Relaxed structures: SrTe

Films of SrTe were cut with (10-10) or (11-20) faces. Each has the bulk's composition, and bare surfaces. The in-plane lattice was held at the bulk's, and all atoms relaxed.

SrTe (P63/mmc), relaxed in HSE06:
{"group": "P6_3/mmc", "cell": {"a": 4.655, "c": 8.099}, "sites": [["Sr", "2a", 0, 0, 0], ["Te", "2c", "1/3", "2/3", 0.25]]}

The (10-10) surface of SrTe (P63/mmc), 11.9 Å film, relaxed in HSE06:
12
Lattice="4.655 0 0 0 8.0993 0 0 0 23.6029" pbc="T T F"
Te 0 2.025 6.614
Sr 2.327 0.14 7.85
Sr 2.327 3.91 7.85
Te 0 6.074 8.988
Te 2.327 2.025 10.594
Sr 0 0 11.801
Sr 0 4.05 11.801
Te 2.327 6.074 13.009
Te 0 2.025 14.615
Sr 2.327 4.189 15.752
Sr 2.327 7.96 15.752
Te 0 6.074 16.989

The (10-10) surface of SrTe (P63/mmc), 11.9 Å film, relaxed in PBEsol:
12
Lattice="4.5911 0 0 0 8.0129 0 0 0 23.6029" pbc="T T F"
Te 0 2.003 6.684
Sr 2.296 0.131 7.906
Sr 2.296 3.875 7.906
Te 0 6.01 9.041
Te 2.296 2.003 10.605
Sr 0 0 11.801
Sr 0 4.006 11.801
Te 2.296 6.01 12.998
Te 0 2.003 14.562
Sr 2.296 4.138 15.697
Sr 2.296 7.882 15.697
Te 0 6.01 16.919

The (10-10) surface of SrTe (P63/mmc), 11.9 Å film, relaxed in r2SCAN:
12
Lattice="4.6623 0 0 0 8.108 0 0 0 23.6029" pbc="T T F"
Te 0 2.027 6.605
Sr 2.331 0.138 7.843
Sr 2.331 3.916 7.843
Te 0 6.081 8.987
Te 2.331 2.027 10.589
Sr 0 0 11.801
Sr 0 4.054 11.801
Te 2.331 6.081 13.014
Te 0 2.027 14.616
Sr 2.331 4.192 15.76
Sr 2.331 7.97 15.76
Te 0 6.081 16.998

The (11-20) surface of SrTe (P63/mmc), 11.5 Å film, relaxed in HSE06:
20
Lattice="8.0993 0 0 0 8.0626 0 0 0 22.1824" pbc="T T F"
Te 6.074 1.567 6.42
Te 2.025 6.496 6.42
Sr 0 4.031 6.743
Sr 4.05 4.031 6.743
Sr 0 0 8.629
Sr 4.05 0 8.629
Te 2.025 2.621 8.818
Te 6.074 5.442 8.818
Te 6.074 1.338 11.091
Sr 0 4.031 11.091
Sr 4.05 4.031 11.091
Te 2.025 6.725 11.091
Te 2.025 2.621 13.364
Te 6.074 5.442 13.364
Sr 0 0 13.554
Sr 4.05 0 13.554
Sr 0 4.031 15.439
Sr 4.05 4.031 15.439
Te 6.074 1.567 15.763
Te 2.025 6.496 15.763

The (11-20) surface of SrTe (P63/mmc), 11.5 Å film, relaxed in PBEsol:
20
Lattice="8.0129 0 0 0 7.952 0 0 0 22.1824" pbc="T T F"
Te 6.01 1.526 6.49
Te 2.003 6.426 6.49
Sr 0 3.976 6.785
Sr 4.006 3.976 6.785
Sr 0 0 8.67
Sr 4.006 0 8.67
Te 2.003 2.591 8.85
Te 6.01 5.361 8.85
Te 6.01 1.31 11.091
Sr 0 3.976 11.091
Sr 4.006 3.976 11.091
Te 2.003 6.642 11.091
Te 2.003 2.591 13.332
Te 6.01 5.361 13.332
Sr 0 0 13.512
Sr 4.006 0 13.512
Sr 0 3.976 15.398
Sr 4.006 3.976 15.398
Te 6.01 1.526 15.693
Te 2.003 6.426 15.693

The (11-20) surface of SrTe (P63/mmc), 11.5 Å film, relaxed in r2SCAN:
20
Lattice="8.108 0 0 0 8.0754 0 0 0 22.1824" pbc="T T F"
Te 6.081 1.563 6.416
Te 2.027 6.512 6.416
Sr 0 4.038 6.731
Sr 4.054 4.038 6.731
Sr 0 0 8.627
Sr 4.054 0 8.627
Te 2.027 2.627 8.813
Te 6.081 5.448 8.813
Te 6.081 1.339 11.091
Sr 0 4.038 11.091
Sr 4.054 4.038 11.091
Te 2.027 6.736 11.091
Te 2.027 2.627 13.369
Te 6.081 5.448 13.369
Sr 0 0 13.556
Sr 4.054 0 13.556
Sr 0 4.038 15.451
Sr 4.054 4.038 15.451
Te 6.081 1.563 15.766
Te 2.027 6.512 15.766
